Relaxed structures from a DFT study of C on O's site in HfO2 (Pca21)

They can include metastable forms and reference structures, such as a clean host or a free molecule. Learned potentials proposed many of the starting structures, and made any amorphous part.

A periodic cell (CHf32O63), relaxed in r2SCAN:
96
Lattice="10.4923 0 0 5.2462 -10.0601 0 5.2462 0 -10.1175" pbc="T T T"
Hf 10.678 -8.888 -10.078
Hf 15.923 -8.878 -10.113
Hf 18.586 -6.225 -10.106
Hf 10.673 -3.833 -10.056
Hf 8.042 -1.174 -10.109
Hf 13.289 -1.192 -10.072
Hf 13.267 -6.179 -10.05
O 14.53 -9.854 -8.866
O 17.159 -5.216 -8.95
O 14.561 -4.859 -8.888
O 11.913 -0.17 -8.853
O 19.787 -9.881 -8.848
O 9.288 -4.825 -8.831
O 6.666 -0.191 -8.849
O 11.913 -5.206 -8.709
O 11.2 -7.888 -8.261
O 16.469 -7.88 -8.334
O 8.576 -7.194 -8.292
O 13.831 -7.19 -8.262
O 5.953 -2.873 -8.346
O 11.207 -2.824 -8.292
O 8.579 -2.16 -8.318
O 13.815 -2.165 -8.255
Hf 12.942 -8.885 -7.577
Hf 18.208 -8.875 -7.575
Hf 15.615 -6.18 -7.645
Hf 7.7 -3.853 -7.624
Hf 5.071 -1.204 -7.586
Hf 10.325 -1.132 -7.607
Hf 10.345 -6.179 -7.475
Hf 12.908 -3.852 -7.401
O 6.494 -5.235 -6.358
O 9.102 -9.866 -6.328
O 14.34 -9.84 -6.336
O 9.018 -4.817 -6.308
O 14.461 -4.818 -6.345
O 6.458 -0.221 -6.323
O 11.713 -0.174 -6.329
C 11.726 -5.296 -5.997
O 7.18 -7.916 -5.756
O 15.138 -7.237 -5.839
O 7.153 -2.85 -5.796
O 4.533 -2.173 -5.755
O 9.739 -2.081 -5.834
O 12.477 -8.007 -5.697
O 9.743 -7.235 -5.725
O 12.36 -2.755 -5.713
Hf 15.926 -8.92 -5.05
Hf 13.471 -6.295 -5.134
Hf 8.019 -6.209 -5.059
Hf 5.445 -3.854 -5.069
Hf 8.014 -1.133 -5.081
Hf 13.308 -1.125 -5.051
Hf 10.678 -8.887 -5.049
Hf 10.504 -3.726 -5.035
O 11.764 -5.317 -4.404
O 9.284 -9.852 -3.781
O 14.513 -9.882 -3.792
O 6.625 -5.227 -3.781
O 9.232 -4.857 -3.771
O 14.492 -4.835 -3.797
O 6.653 -0.204 -3.772
O 11.89 -0.211 -3.779
O 8.605 -2.22 -3.305
O 5.927 -7.901 -3.227
O 11.183 -7.904 -3.209
O 8.515 -7.217 -3.227
O 13.818 -7.184 -3.218
O 5.946 -2.859 -3.238
O 11.195 -2.919 -3.192
O 3.33 -2.132 -3.217
Hf 7.672 -8.901 -2.498
Hf 12.943 -8.884 -2.515
Hf 10.223 -6.266 -2.527
Hf 5.075 -6.196 -2.5
Hf 7.678 -3.857 -2.514
Hf 12.986 -3.806 -2.531
Hf 5.086 -1.157 -2.513
Hf 10.303 -1.181 -2.51
O 11.704 -5.211 -1.495
O 9.074 -9.877 -1.262
O 14.316 -9.896 -1.26
O 9.054 -4.854 -1.258
O 3.838 -4.836 -1.256
O 1.197 -0.197 -1.251
O 6.454 -0.179 -1.252
O 6.448 -5.224 -1.198
O 7.174 -7.894 -0.677
O 12.418 -7.876 -0.716
O 4.557 -7.214 -0.708
O 9.768 -7.191 -0.708
O 1.947 -2.877 -0.73
O 7.167 -2.849 -0.719
O 4.554 -2.171 -0.702
O 9.785 -2.188 -0.716
Hf 10.659 -3.888 -0.061

A periodic cell (CHf32O63, charge +2), relaxed in r2SCAN:
96
Lattice="10.4923 0 0 5.2462 -10.0601 0 5.2462 0 -10.1175" pbc="T T T"
Hf 10.683 -8.87 -10.095
Hf 15.924 -8.877 -10.115
Hf 13.268 -6.191 -10.057
Hf 10.658 -3.806 -10.087
Hf 8.035 -1.149 -10.112
O 14.524 -9.855 -8.878
O 19.772 -9.849 -8.863
O 17.142 -5.209 -8.91
O 9.273 -4.803 -8.864
O 14.537 -4.811 -8.862
O 6.66 -0.161 -8.852
O 11.902 -0.174 -8.865
O 11.91 -5.199 -8.67
O 5.933 -2.835 -8.36
O 16.475 -7.874 -8.312
O 8.617 -7.168 -8.253
O 13.824 -7.199 -8.273
O 11.213 -2.837 -8.299
O 8.573 -2.155 -8.325
O 13.819 -2.121 -8.321
O 11.202 -7.861 -8.241
Hf 12.966 -8.893 -7.57
Hf 18.209 -8.877 -7.597
Hf 15.568 -6.194 -7.616
Hf 10.3 -6.133 -7.638
Hf 7.649 -3.817 -7.606
Hf 13.005 -3.741 -7.57
Hf 5.096 -1.145 -7.617
Hf 10.317 -1.139 -7.618
O 14.383 -9.872 -6.356
O 9.15 -9.805 -6.317
O 6.374 -5.189 -6.321
O 8.957 -4.854 -6.342
O 14.225 -4.917 -6.332
O 6.471 -0.255 -6.328
O 11.765 -0.211 -6.332
O 4.457 -2.218 -5.855
O 7.293 -7.881 -5.769
O 15.139 -7.252 -5.804
O 12.33 -2.974 -5.758
O 7.12 -2.854 -5.773
O 9.74 -2.131 -5.847
O 12.554 -8.121 -5.648
O 10.245 -6.873 -5.558
C 11.307 -5.809 -5.56
Hf 13.432 -6.381 -5.05
Hf 8.038 -1.153 -5.09
Hf 13.293 -1.18 -5.08
Hf 10.733 -8.953 -5.008
Hf 15.953 -8.935 -5.05
Hf 7.947 -6.131 -5.019
Hf 5.366 -3.84 -5.039
Hf 10.47 -3.753 -4.981
O 11.68 -5.444 -4.185
O 9.274 -9.904 -3.815
O 14.533 -9.885 -3.812
O 6.608 -5.221 -3.762
O 14.472 -4.86 -3.779
O 9.187 -4.846 -3.757
O 6.643 -0.214 -3.796
O 11.904 -0.227 -3.793
O 8.561 -7.238 -3.291
O 3.333 -2.169 -3.28
O 8.609 -2.212 -3.309
O 11.178 -7.951 -3.167
O 5.95 -7.896 -3.247
O 13.836 -7.207 -3.17
O 5.93 -2.862 -3.243
O 11.204 -2.93 -3.199
Hf 7.685 -8.904 -2.523
Hf 12.944 -8.9 -2.51
Hf 10.229 -6.27 -2.508
Hf 5.079 -6.206 -2.473
Hf 7.674 -3.835 -2.496
Hf 12.992 -3.797 -2.482
Hf 5.073 -1.161 -2.517
Hf 10.32 -1.177 -2.517
O 11.715 -5.219 -1.436
O 9.085 -9.867 -1.278
O 14.344 -9.872 -1.278
O 9.056 -4.859 -1.251
O 3.836 -4.833 -1.25
O 1.211 -0.186 -1.26
O 6.468 -0.19 -1.267
O 6.448 -5.209 -1.182
O 7.168 -7.874 -0.711
O 12.429 -7.893 -0.692
O 4.556 -7.183 -0.666
O 9.767 -7.185 -0.689
O 1.939 -2.86 -0.727
O 7.16 -2.834 -0.713
O 4.527 -2.168 -0.732
O 9.775 -2.181 -0.738
Hf 10.654 -3.871 -0.053
Hf 13.293 -6.201 -0.003
Hf 8.039 -1.142 -0.015

A periodic cell (CHf32O63, charge +4), relaxed in r2SCAN:
96
Lattice="10.4923 0 0 5.2462 -10.0601 0 5.2462 0 -10.1175" pbc="T T T"
Hf 10.662 -8.899 -10.1
Hf 15.923 -8.886 -10.089
Hf 10.677 -3.819 -10.085
Hf 8.029 -1.101 -10.059
Hf 13.279 -1.142 -10.111
Hf 13.256 -6.202 -10.032
O 17.098 -5.225 -8.922
O 9.202 -4.748 -8.888
O 11.892 -0.157 -8.856
O 19.771 -9.858 -8.841
O 14.494 -9.825 -8.849
O 14.507 -4.804 -8.828
O 6.652 -0.168 -8.827
O 11.873 -5.166 -8.693
O 11.224 -2.771 -8.368
O 11.199 -7.87 -8.331
O 16.433 -7.879 -8.283
O 8.523 -7.184 -8.302
O 13.819 -7.168 -8.259
O 5.92 -2.853 -8.299
O 8.59 -2.129 -8.312
O 13.832 -2.12 -8.315
Hf 10.218 -6.18 -7.782
Hf 12.937 -8.852 -7.621
Hf 18.179 -8.882 -7.57
Hf 15.578 -6.175 -7.597
Hf 7.674 -3.824 -7.618
Hf 13.001 -3.735 -7.596
Hf 5.096 -1.147 -7.582
Hf 10.319 -1.123 -7.609
O 9.088 -9.853 -6.29
O 14.296 -9.764 -6.306
O 6.458 -5.187 -6.316
O 9.138 -4.837 -6.315
O 14.275 -4.848 -6.299
O 11.715 -0.195 -6.319
O 6.471 -0.085 -6.3
C 11.251 -6.474 -5.863
O 12.226 -7.567 -5.776
O 15.084 -7.232 -5.759
O 12.285 -2.986 -5.798
O 7.154 -2.804 -5.82
O 4.496 -2.187 -5.827
O 9.769 -2.068 -5.847
O 7.24 -7.875 -5.742
O 9.979 -7.138 -5.644
Hf 13.257 -1.231 -5.091
Hf 8.053 -1.123 -5.094
Hf 15.96 -8.927 -5.02
Hf 8.018 -6.151 -5.018
Hf 5.456 -3.794 -5.041
Hf 10.611 -9.023 -4.948
Hf 13.631 -6.204 -4.88
O 11.588 -5.576 -4.815
Hf 10.451 -3.621 -4.838
O 9.26 -9.92 -3.772
O 14.523 -9.901 -3.779
O 6.664 -0.201 -3.789
O 11.902 -0.243 -3.785
O 6.693 -5.214 -3.747
O 9.292 -4.912 -3.708
O 14.585 -4.835 -3.714
O 8.787 -2.348 -3.458
O 3.398 -2.175 -3.36
O 8.573 -7.264 -3.259
O 6.039 -2.821 -3.278
O 5.955 -7.922 -3.214
O 11.204 -7.923 -3.207
O 11.347 -2.941 -3.16
O 13.873 -7.206 -3.145
Hf 7.689 -8.916 -2.501
Hf 12.941 -8.907 -2.487
Hf 7.729 -3.855 -2.488
Hf 5.094 -1.181 -2.52
Hf 10.339 -1.175 -2.497
Hf 10.239 -6.312 -2.432
Hf 5.162 -6.233 -2.402
Hf 13.17 -3.605 -2.197
O 11.765 -5.173 -1.491
O 14.343 -9.889 -1.268
O 6.463 -0.202 -1.253
O 9.115 -9.892 -1.246
O 6.484 -5.206 -1.167
O 3.89 -4.911 -1.218
O 9.063 -4.871 -1.208
O 1.229 -0.217 -1.243
O 4.347 -2.345 -0.923
O 7.119 -2.803 -0.754
O 9.732 -2.208 -0.773
O 7.166 -7.887 -0.713
O 12.387 -7.887 -0.726
O 9.761 -7.19 -0.654
O 4.552 -7.197 -0.623
O 1.868 -2.821 -0.557
Hf 13.244 -6.209 -0.028
Hf 10.616 -3.875 -0.02

A periodic cell (CHf32O63, charge -1, atomic moments summing to 0.7 μB), relaxed in r2SCAN:
96
Lattice="10.4923 0 0 5.2462 -10.0601 0 5.2462 0 -10.1175" pbc="T T T"
Hf 10.668 -8.887 -10.095
Hf 15.908 -8.881 -10.107
Hf 13.291 -6.199 -10.103
Hf 15.904 -3.857 -10.112
Hf 10.672 -3.847 -10.107
Hf 8.041 -1.177 -10.106
Hf 13.287 -1.183 -10.093
O 17.15 -5.217 -8.861
O 14.531 -4.855 -8.862
O 9.268 -4.819 -8.864
O 14.535 -9.875 -8.848
O 19.783 -9.872 -8.847
O 11.898 -5.216 -8.847
O 6.668 -0.192 -8.845
O 11.915 -0.174 -8.849
O 11.193 -7.908 -8.286
O 16.43 -7.89 -8.308
O 8.522 -7.21 -8.32
O 13.819 -7.209 -8.304
O 5.947 -2.863 -8.306
O 11.211 -2.823 -8.35
O 8.571 -2.171 -8.307
O 13.824 -2.162 -8.295
Hf 12.939 -8.88 -7.561
Hf 18.184 -8.884 -7.576
Hf 10.302 -6.199 -7.591
Hf 15.577 -6.193 -7.596
Hf 7.699 -3.861 -7.588
Hf 5.067 -1.181 -7.577
Hf 10.326 -1.173 -7.585
Hf 12.924 -3.869 -7.509
O 9.076 -9.871 -6.322
O 14.327 -9.878 -6.321
C 11.742 -5.303 -6.315
O 6.471 -5.234 -6.325
O 9.028 -4.851 -6.321
O 14.422 -4.798 -6.326
O 6.453 -0.212 -6.319
O 11.687 -0.169 -6.319
O 7.157 -7.895 -5.768
O 9.758 -7.238 -5.769
O 15.051 -7.209 -5.803
O 7.164 -2.858 -5.778
O 12.393 -2.768 -5.787
O 4.55 -2.159 -5.757
O 9.77 -2.172 -5.803
O 12.464 -7.981 -5.694
Hf 10.684 -8.883 -5.05
Hf 15.907 -8.886 -5.051
Hf 8.042 -6.211 -5.055
Hf 13.333 -6.198 -5.085
Hf 5.434 -3.858 -5.061
Hf 10.66 -3.852 -5.086
Hf 8.04 -1.169 -5.058
Hf 13.299 -1.148 -5.043
O 9.292 -9.86 -3.778
O 14.533 -9.879 -3.79
O 6.657 -5.221 -3.791
O 11.901 -5.239 -3.796
O 9.281 -4.849 -3.8
O 14.53 -4.839 -3.795
O 6.661 -0.209 -3.778
O 11.911 -0.181 -3.785
O 8.58 -2.181 -3.256
O 5.948 -7.885 -3.241
O 11.186 -7.9 -3.228
O 8.566 -7.199 -3.23
O 13.827 -7.208 -3.193
O 5.95 -2.861 -3.236
O 11.207 -2.853 -3.238
O 3.33 -2.169 -3.241
Hf 7.694 -8.88 -2.513
Hf 12.937 -8.887 -2.52
Hf 5.065 -6.203 -2.516
Hf 10.32 -6.2 -2.537
Hf 7.697 -3.858 -2.53
Hf 12.937 -3.857 -2.535
Hf 5.075 -1.174 -2.52
Hf 10.319 -1.18 -2.52
O 9.068 -9.872 -1.255
O 14.313 -9.875 -1.256
O 6.456 -5.22 -1.254
O 11.694 -5.214 -1.269
O 3.828 -4.842 -1.269
O 9.075 -4.84 -1.268
O 1.201 -0.188 -1.256
O 6.443 -0.188 -1.251
O 7.167 -7.889 -0.706
O 12.407 -7.886 -0.717
O 4.553 -7.194 -0.69
O 9.788 -7.198 -0.717
O 1.918 -2.859 -0.715
O 7.171 -2.852 -0.734
O 4.54 -2.171 -0.718
O 9.788 -2.173 -0.717
Hf 13.287 -6.205 0

A periodic cell (CHf32O63, charge +1, atomic moments summing to 0.7 μB), relaxed in r2SCAN:
96
Lattice="10.4923 0 0 5.2462 -10.0601 0 5.2462 0 -10.1175" pbc="T T T"
Hf 10.677 -8.886 -10.087
Hf 15.929 -8.885 -10.11
Hf 10.666 -3.821 -10.06
Hf 8.045 -1.162 -10.109
Hf 13.286 -1.176 -10.096
Hf 13.25 -6.187 -10.037
O 14.525 -9.849 -8.87
O 17.152 -5.216 -8.944
O 14.544 -4.832 -8.869
O 11.912 -0.17 -8.857
O 19.783 -9.881 -8.85
O 9.284 -4.827 -8.827
O 6.663 -0.185 -8.846
O 11.91 -5.201 -8.69
O 5.944 -2.865 -8.352
O 11.198 -7.868 -8.275
O 16.477 -7.876 -8.333
O 8.594 -7.181 -8.288
O 13.83 -7.185 -8.257
O 11.208 -2.822 -8.296
O 8.58 -2.161 -8.322
O 13.81 -2.172 -8.281
Hf 12.94 -8.878 -7.581
Hf 18.208 -8.878 -7.579
Hf 15.609 -6.178 -7.644
Hf 7.684 -3.843 -7.619
Hf 5.081 -1.189 -7.589
Hf 10.319 -1.129 -7.617
Hf 10.307 -6.18 -7.515
Hf 12.945 -3.811 -7.472
O 9.101 -9.868 -6.328
O 14.338 -9.834 -6.339
O 6.475 -5.228 -6.349
O 9.013 -4.811 -6.297
O 14.41 -4.841 -6.331
O 6.451 -0.208 -6.324
O 11.724 -0.193 -6.334
C 11.713 -5.298 -5.876
O 7.204 -7.923 -5.758
O 15.166 -7.25 -5.842
O 7.148 -2.84 -5.804
O 4.516 -2.193 -5.784
O 9.742 -2.067 -5.84
O 12.473 -7.985 -5.711
O 9.787 -7.195 -5.745
O 12.35 -2.827 -5.733
Hf 13.521 -6.345 -5.103
Hf 5.437 -3.855 -5.061
Hf 13.303 -1.156 -5.067
Hf 8.009 -1.126 -5.084
Hf 10.671 -8.887 -5.049
Hf 15.942 -8.938 -5.049
Hf 8.016 -6.212 -5.05
Hf 10.441 -3.693 -4.985
O 11.801 -5.284 -4.435
O 9.281 -9.864 -3.795
O 14.515 -9.887 -3.796
O 6.642 -5.228 -3.772
O 14.51 -4.847 -3.779
O 6.652 -0.193 -3.777
O 11.892 -0.228 -3.785
O 9.247 -4.883 -3.746
O 8.626 -2.245 -3.339
O 5.932 -7.909 -3.232
O 11.19 -7.882 -3.227
O 8.521 -7.237 -3.238
O 13.831 -7.195 -3.205
O 5.953 -2.853 -3.245
O 11.206 -2.921 -3.182
O 3.335 -2.139 -3.24
Hf 7.671 -8.914 -2.506
Hf 12.941 -8.887 -2.518
Hf 10.204 -6.293 -2.474
Hf 5.09 -6.205 -2.488
Hf 7.679 -3.856 -2.506
Hf 13.005 -3.79 -2.494
Hf 5.086 -1.157 -2.521
Hf 10.306 -1.18 -2.514
O 11.705 -5.211 -1.49
O 9.082 -9.872 -1.267
O 14.322 -9.889 -1.267
O 1.201 -0.202 -1.252
O 6.463 -0.185 -1.256
O 6.442 -5.218 -1.185
O 9.042 -4.861 -1.237
O 3.84 -4.836 -1.241
O 7.169 -7.892 -0.691
O 12.411 -7.874 -0.723
O 4.553 -7.21 -0.699
O 9.757 -7.195 -0.681
O 1.948 -2.873 -0.718
O 7.163 -2.844 -0.722
O 4.544 -2.172 -0.719
O 9.778 -2.188 -0.729
Hf 10.655 -3.881 -0.058
Hf 13.327 -6.219 0

A periodic cell (CHf32O63, charge +3, atomic moments summing to 0.7 μB), relaxed in r2SCAN:
96
Lattice="10.4923 0 0 5.2462 -10.0601 0 5.2462 0 -10.1175" pbc="T T T"
Hf 10.682 -8.876 -10.094
Hf 15.929 -8.88 -10.112
Hf 10.671 -3.806 -10.088
Hf 8.039 -1.126 -10.093
Hf 13.265 -6.195 -10.047
O 14.521 -9.847 -8.875
O 19.772 -9.848 -8.86
O 17.131 -5.216 -8.915
O 9.258 -4.793 -8.875
O 14.53 -4.803 -8.855
O 11.899 -0.169 -8.864
O 6.658 -0.157 -8.842
O 11.901 -5.195 -8.66
O 5.927 -2.838 -8.353
O 11.196 -7.855 -8.252
O 16.47 -7.876 -8.303
O 8.594 -7.171 -8.269
O 13.825 -7.19 -8.26
O 11.22 -2.817 -8.319
O 8.58 -2.147 -8.315
O 13.821 -2.113 -8.321
Hf 10.264 -6.138 -7.691
Hf 12.958 -8.877 -7.572
Hf 18.205 -8.882 -7.594
Hf 15.576 -6.187 -7.621
Hf 7.647 -3.814 -7.611
Hf 13.007 -3.734 -7.579
Hf 5.099 -1.144 -7.616
Hf 10.322 -1.127 -7.627
O 9.149 -9.813 -6.312
O 14.374 -9.846 -6.345
O 6.373 -5.182 -6.315
O 8.975 -4.851 -6.344
O 14.201 -4.932 -6.329
O 6.477 -0.231 -6.319
O 11.765 -0.219 -6.329
O 4.45 -2.227 -5.864
O 9.751 -2.107 -5.851
O 7.291 -7.889 -5.762
O 15.158 -7.249 -5.78
O 12.299 -3.008 -5.757
O 7.124 -2.845 -5.784
O 12.507 -8.022 -5.673
O 10.152 -6.915 -5.555
C 11.137 -5.914 -5.542
Hf 13.297 -1.189 -5.083
Hf 8.039 -1.148 -5.099
Hf 10.724 -8.981 -4.995
Hf 15.967 -8.95 -5.036
Hf 13.518 -6.385 -5.017
Hf 7.938 -6.136 -5.011
Hf 5.375 -3.828 -5.029
Hf 10.454 -3.665 -4.913
O 11.608 -5.576 -4.277
O 9.272 -9.91 -3.813
O 14.529 -9.895 -3.804
O 6.618 -5.219 -3.752
O 9.205 -4.867 -3.752
O 14.483 -4.871 -3.769
O 6.655 -0.219 -3.797
O 11.903 -0.243 -3.789
O 8.679 -2.271 -3.375
O 8.554 -7.239 -3.272
O 5.958 -2.852 -3.25
O 3.355 -2.17 -3.306
O 11.172 -7.977 -3.158
O 5.953 -7.908 -3.236
O 13.852 -7.217 -3.176
O 11.246 -2.947 -3.182
Hf 7.688 -8.909 -2.515
Hf 12.946 -8.906 -2.501
Hf 10.229 -6.291 -2.486
Hf 5.102 -6.216 -2.454
Hf 7.689 -3.846 -2.492
Hf 5.08 -1.161 -2.515
Hf 10.325 -1.168 -2.503
Hf 13.055 -3.74 -2.385
O 11.734 -5.208 -1.462
O 9.099 -9.867 -1.272
O 14.35 -9.881 -1.278
O 1.222 -0.198 -1.253
O 6.475 -0.199 -1.264
O 6.461 -5.214 -1.173
O 3.862 -4.853 -1.237
O 9.061 -4.866 -1.244
O 4.492 -2.206 -0.776
O 9.767 -2.191 -0.751
O 7.172 -7.882 -0.703
O 12.424 -7.893 -0.704
O 4.554 -7.191 -0.659
O 9.77 -7.181 -0.666
O 1.932 -2.852 -0.675
O 7.159 -2.828 -0.726
Hf 13.282 -6.207 -0.014
Hf 10.644 -3.876 -0.049
Hf 8.04 -1.14 -0.009

A periodic cell (CHf32O63, charge +6), relaxed in r2SCAN:
96
Lattice="10.4923 0 0 5.2462 -10.0601 0 5.2462 0 -10.1175" pbc="T T T"
Hf 10.632 -8.861 -10.098
Hf 15.906 -8.887 -10.1
Hf 15.94 -3.833 -10.101
Hf 10.581 -3.725 -10.075
O 19.774 -9.859 -8.807
O 14.445 -9.813 -8.845
O 17.237 -5.211 -8.774
O 9.382 -4.91 -8.838
O 14.618 -4.886 -8.811
O 6.628 -0.275 -8.824
O 11.87 -0.183 -8.848
O 13.923 -2.126 -8.464
O 11.175 -7.927 -8.379
O 8.492 -7.285 -8.365
O 5.999 -2.826 -8.38
O 8.66 -2.243 -8.441
O 16.363 -7.887 -8.299
O 11.313 -2.868 -8.325
O 13.706 -7.063 -8.114
O 12.071 -5.455 -8.048
Hf 12.856 -9.003 -7.661
Hf 10.086 -6.402 -7.572
Hf 5.076 -1.2 -7.586
Hf 10.279 -1.157 -7.621
Hf 18.148 -8.958 -7.539
Hf 15.716 -6.203 -7.492
Hf 7.702 -3.788 -7.541
Hf 13.062 -3.525 -7.432
C 12.922 -6.235 -7.267
O 13.709 -5.346 -6.527
O 12.261 -7.052 -6.373
O 11.618 -9.963 -6.286
O 14.221 -9.81 -6.322
O 9.037 -4.895 -6.251
O 11.618 -0.208 -6.301
O 3.739 -0.014 -6.259
O 6.323 -5.101 -6.173
O 14.7 -2.621 -6.094
O 6.966 -2.623 -5.891
O 9.614 -2.145 -5.945
O 17.572 -7.823 -5.842
O 9.65 -7.322 -5.833
O 14.947 -7.233 -5.658
O 12.158 -2.935 -5.745
Hf 8.004 -1.082 -5.056
Hf 15.912 -8.859 -5.021
Hf 13.148 -1.254 -4.983
Hf 10.435 -8.931 -4.943
Hf 7.996 -6.223 -4.949
Hf 5.46 -3.717 -4.86
Hf 10.361 -3.555 -4.747
Hf 13.289 -6.396 -4.606
O 11.871 -5.068 -3.907
O 14.565 -4.943 -3.869
O 9.22 -9.952 -3.754
O 14.484 -9.871 -3.768
O 11.899 -0.156 -3.764
O 6.589 -0.15 -3.766
O 11.563 -7.658 -3.674
O 9.289 -4.936 -3.7
O 6.731 -5.16 -3.599
O 8.805 -2.374 -3.533
O 3.515 -2.317 -3.415
O 6.062 -7.808 -3.262
O 8.794 -7.36 -3.323
O 6.115 -2.749 -3.232
O 11.333 -2.69 -3.212
O 13.983 -7.25 -2.971
Hf 7.7 -8.871 -2.472
Hf 12.939 -8.928 -2.46
Hf 10.398 -6.208 -2.532
Hf 12.975 -3.833 -2.528
Hf 5.084 -1.147 -2.486
Hf 10.343 -1.086 -2.47
Hf 5.202 -6.186 -2.374
Hf 7.781 -3.791 -2.406
O 9.099 -9.87 -1.254
O 11.746 -5.211 -1.285
O 3.883 -4.793 -1.29
O 6.465 -0.154 -1.258
O 14.332 -9.851 -1.242
O 9.142 -4.861 -1.245
O 1.214 -0.154 -1.236
O 6.512 -5.19 -0.952
O 12.323 -7.831 -0.796
O 1.918 -2.839 -0.775
O 4.504 -2.15 -0.778
O 9.718 -2.225 -0.848
O 7.187 -7.843 -0.701
O 9.756 -7.212 -0.732
O 7.121 -2.782 -0.735
O 4.564 -7.161 -0.628
Hf 8.143 -6.172 -0.03
Hf 13.296 -6.173 -0.027
Hf 2.762 -1.176 -0.024
Hf 8.042 -1.129 -0.009

A periodic cell (CHf32O63, charge +5, atomic moments summing to 0.7 μB), relaxed in r2SCAN:
96
Lattice="10.4923 0 0 5.2462 -10.0601 0 5.2462 0 -10.1175" pbc="T T T"
Hf 10.648 -8.895 -10.093
Hf 15.916 -8.898 -10.081
Hf 10.671 -3.812 -10.076
Hf 8.016 -1.104 -10.056
Hf 13.273 -1.136 -10.114
Hf 13.232 -6.206 -10
O 17.09 -5.226 -8.924
O 9.187 -4.765 -8.903
O 11.883 -0.161 -8.857
O 19.759 -9.853 -8.835
O 14.484 -9.83 -8.844
O 14.492 -4.805 -8.825
O 6.639 -0.171 -8.828
O 11.852 -5.182 -8.624
O 11.23 -2.768 -8.373
O 11.191 -7.859 -8.313
O 16.438 -7.883 -8.286
O 8.515 -7.19 -8.324
O 5.915 -2.857 -8.301
O 8.594 -2.141 -8.324
O 13.834 -2.119 -8.325
O 13.818 -7.172 -8.236
Hf 10.15 -6.181 -7.812
Hf 12.943 -8.873 -7.637
Hf 18.169 -8.895 -7.566
Hf 15.587 -6.173 -7.604
Hf 7.66 -3.818 -7.621
Hf 13.007 -3.724 -7.582
Hf 5.09 -1.146 -7.585
Hf 10.318 -1.126 -7.611
O 9.086 -9.858 -6.28
O 14.295 -9.754 -6.303
O 6.469 -5.188 -6.305
O 9.162 -4.876 -6.329
O 14.3 -4.835 -6.301
O 11.715 -0.194 -6.318
O 6.474 -0.088 -6.298
O 9.759 -2.065 -5.863
O 12.261 -7.565 -5.798
O 15.114 -7.227 -5.759
C 11.277 -6.597 -5.761
O 12.278 -2.978 -5.792
O 7.163 -2.805 -5.831
O 4.497 -2.186 -5.833
O 7.264 -7.873 -5.745
O 10.032 -7.148 -5.688
Hf 13.253 -1.245 -5.08
Hf 8.057 -1.12 -5.1
Hf 15.97 -8.932 -5.012
Hf 8.004 -6.15 -4.99
O 11.626 -5.537 -5.002
Hf 5.468 -3.779 -5.038
Hf 10.596 -9.086 -4.923
Hf 13.697 -6.191 -4.885
Hf 10.431 -3.591 -4.826
O 14.526 -9.912 -3.779
O 6.665 -0.2 -3.783
O 11.908 -0.241 -3.78
O 9.263 -9.948 -3.75
O 6.724 -5.209 -3.719
O 9.345 -4.952 -3.71
O 14.632 -4.847 -3.715
O 8.815 -2.385 -3.495
O 3.415 -2.202 -3.367
O 11.232 -7.871 -3.289
O 8.595 -7.298 -3.279
O 6.063 -2.813 -3.282
O 5.964 -7.916 -3.219
O 13.885 -7.207 -3.151
O 11.359 -2.93 -3.165
Hf 7.681 -8.922 -2.487
Hf 12.943 -8.899 -2.491
Hf 7.743 -3.847 -2.469
Hf 5.097 -1.205 -2.499
Hf 10.342 -1.173 -2.493
Hf 10.224 -6.342 -2.381
Hf 5.172 -6.239 -2.379
Hf 13.163 -3.598 -2.186
O 11.748 -5.168 -1.492
O 14.335 -9.883 -1.266
O 6.459 -0.193 -1.254
O 9.107 -9.903 -1.235
O 3.876 -4.916 -1.228
O 9.046 -4.892 -1.198
O 1.216 -0.216 -1.238
O 6.473 -5.203 -1.128
O 4.329 -2.36 -0.921
O 12.343 -7.864 -0.769
O 7.099 -2.79 -0.763
O 9.704 -2.223 -0.797
O 7.145 -7.88 -0.712
O 4.529 -7.2 -0.615
O 9.725 -7.212 -0.63
O 1.846 -2.816 -0.559
Hf 13.219 -6.204 -0.057
Hf 10.599 -3.875 -0.015
